Computed properties of In3AlSb3P (P3m1)

In3AlSb3P was built from In3AlN3P (P3m1; itself made from InN by substitution) by replacing N by Sb.

We optimised the atoms and lattice with plane-wave r2SCAN in VASP, keeping the symmetry. For comparison we relaxed it with PBEsol (VASP) and the machine-learned potential PET-OMAD-S.

Computing times, on virtual CPUs of a shared Intel Xeon server
Method | k-points | One run
r2SCAN (VASP) | 10×10×3 | not given
r2SCAN (GPAW) | 10×10×3 | 17 min on 8 CPUs
PBEsol (VASP) | 10×10×3 | not given
r2SCAN+D3(BJ) (VASP) | 10×10×3 | not given
HSEsol (VASP) | 6×6×2 | not given
PET-OMAD-S | n/a | under 1 s on 1 CPU
One run is the wall time to compute the 8-atom cell from scratch, at fixed geometry with those k-points, plus any analysis of its bands, orbitals and charges, which differs between methods.

The formation energy's elemental references include orthorhombic P. The density of states is a broadened average over interpolated bands, and can be 20% or more from the value at the Fermi level itself.

The crystal is trigonal (P3m1). Its primitive cell in POSCAR format:
In3AlSb3P
1.0
4.4409 0 0
-2.2204 3.8459 0
0 0 14.6576
Sb Al P In
3 1 1 3
Direct
0 0 0.4286
0.6667 0.3333 0.1876
0.6667 0.3333 0.694
0 0 0.2458
0 0 0.9423
0.6667 0.3333 0.9928
0 0 0.7672
0.6667 0.3333 0.5018

Formation energy (eV/atom): r2SCAN gives −0.229, PBEsol gives −0.071, PET-OMAD-S gives −0.080
Volume per atom (Å³): r2SCAN gives 31.29, PBEsol gives 30.85, PET-OMAD-S gives 30.74
Bulk modulus (GPa): PET-OMAD-S gives 47
Density of states at E_F (states/eV per atom): r2SCAN gives 0.03, PBEsol gives 0.05

It has no band gap in r2SCAN, and the states at the Fermi level are mainly Sb p.

At 0 K, PET-OMAD-S finds no imaginary vibration in a supercell of 32 atoms.